Relaxed structures: CoCuSi4

Biaxial strain was applied to CoCuSi4 in the (0001) plane. Positive strain is tensile. Indices refer to the conventional cell of the ordered crystal (R-3m). On the cubic axes of the simpler crystal in which Co and Cu aren't told apart, (0001) is of the type {111}. The atoms and the rest of the lattice relaxed, so that the only stress is the imposed one.

CoCuSi4 (R-3m), relaxed in BLYP (VASP):
{"group": "R-3m", "cell": {"a": 3.956, "c": 19.525}, "sites": [["Co", "3a", 0, 0, 0], ["Cu", "3b", 0, 0, 0.5], ["Si", "6c", 0, 0, 0.1194], ["Si", "6c", 0, 0, 0.3703]]}

CoCuSi4 (R-3m), relaxed in PBE (SIESTA):
{"group": "R-3m", "cell": {"a": 3.895, "c": 19.113}, "sites": [["Co", "3a", 0, 0, 0], ["Cu", "3b", 0, 0, 0.5], ["Si", "6c", 0, 0, 0.1203], ["Si", "6c", 0, 0, 0.3701]]}

CoCuSi4 (R-3m), +1.5% biaxial strain in the (0001) plane, relaxed in PBEsol (GPAW):
{"group": "R-3m", "cell": {"a": 3.911, "c": 18.597}, "sites": [["Co", "3a", 0, 0, 0], ["Cu", "3b", 0, 0, 0.5], ["Si", "6c", 0, 0, 0.1222], ["Si", "6c", 0, 0, 0.3692]]}

CoCuSi4 (R-3m), +1.5% biaxial strain in the (0001) plane, relaxed in BLYP (VASP):
{"group": "R-3m", "cell": {"a": 4.016, "c": 19.283}, "sites": [["Co", "3a", 0, 0, 0], ["Cu", "3b", 0, 0, 0.5], ["Si", "6c", 0, 0, 0.1207], ["Si", "6c", 0, 0, 0.3693]]}

CoCuSi4 (R-3m), +1.5% biaxial strain in the (0001) plane, relaxed in PBE (SIESTA):
{"group": "R-3m", "cell": {"a": 3.955, "c": 18.866}, "sites": [["Co", "3a", 0, 0, 0], ["Cu", "3b", 0, 0, 0.5], ["Si", "6c", 0, 0, 0.1217], ["Si", "6c", 0, 0, 0.369]]}

CoCuSi4 (R-3m), +3% biaxial strain in the (0001) plane, relaxed in PBEsol (GPAW):
{"group": "R-3m", "cell": {"a": 3.969, "c": 18.386}, "sites": [["Co", "3a", 0, 0, 0], ["Cu", "3b", 0, 0, 0.5], ["Si", "6c", 0, 0, 0.1235], ["Si", "6c", 0, 0, 0.3683]]}

CoCuSi4 (R-3m), +3% biaxial strain in the (0001) plane, relaxed in BLYP (VASP):
{"group": "R-3m", "cell": {"a": 4.075, "c": 19.027}, "sites": [["Co", "3a", 0, 0, 0], ["Cu", "3b", 0, 0, 0.5], ["Si", "6c", 0, 0, 0.1224], ["Si", "6c", 0, 0, 0.3681]]}

CoCuSi4 (R-3m), +3% biaxial strain in the (0001) plane, relaxed in PBE (SIESTA):
{"group": "R-3m", "cell": {"a": 4.013, "c": 18.653}, "sites": [["Co", "3a", 0, 0, 0], ["Cu", "3b", 0, 0, 0.5], ["Si", "6c", 0, 0, 0.1231], ["Si", "6c", 0, 0, 0.3681]]}

CoCuSi4 (R-3m), +4.5% biaxial strain in the (0001) plane, relaxed in PBEsol (GPAW):
{"group": "R-3m", "cell": {"a": 4.026, "c": 18.208}, "sites": [["Co", "3a", 0, 0, 0], ["Cu", "3b", 0, 0, 0.5], ["Si", "6c", 0, 0, 0.1247], ["Si", "6c", 0, 0, 0.3674]]}

CoCuSi4 (R-3m), +4.5% biaxial strain in the (0001) plane, relaxed in BLYP (VASP):
{"group": "R-3m", "cell": {"a": 4.134, "c": 18.869}, "sites": [["Co", "3a", 0, 0, 0], ["Cu", "3b", 0, 0, 0.5], ["Si", "6c", 0, 0, 0.1233], ["Si", "6c", 0, 0, 0.3675]]}

CoCuSi4 (R-3m), +4.5% biaxial strain in the (0001) plane, relaxed in PBE (SIESTA):
{"group": "R-3m", "cell": {"a": 4.072, "c": 18.481}, "sites": [["Co", "3a", 0, 0, 0], ["Cu", "3b", 0, 0, 0.5], ["Si", "6c", 0, 0, 0.1242], ["Si", "6c", 0, 0, 0.3672]]}

CoCuSi4 (R-3m), +4.5% biaxial strain in the (0001) plane, other dimensions held, relaxed in PBEsol (GPAW):
{"group": "R-3m", "cell": {"a": 4.026, "c": 18.823}, "sites": [["Co", "3a", 0, 0, 0], ["Cu", "3b", 0, 0, 0.5], ["Si", "6c", 0, 0, 0.1225], ["Si", "6c", 0, 0, 0.3684]]}

CoCuSi4 (R-3m), +4.5% biaxial strain in the (0001) plane, other dimensions held, relaxed in BLYP (VASP):
{"group": "R-3m", "cell": {"a": 4.134, "c": 19.526}, "sites": [["Co", "3a", 0, 0, 0], ["Cu", "3b", 0, 0, 0.5], ["Si", "6c", 0, 0, 0.1209], ["Si", "6c", 0, 0, 0.3684]]}

CoCuSi4 (R-3m), +4.5% biaxial strain in the (0001) plane, other dimensions held, relaxed in PBE (SIESTA):
{"group": "R-3m", "cell": {"a": 4.072, "c": 19.103}, "sites": [["Co", "3a", 0, 0, 0], ["Cu", "3b", 0, 0, 0.5], ["Si", "6c", 0, 0, 0.122], ["Si", "6c", 0, 0, 0.3682]]}
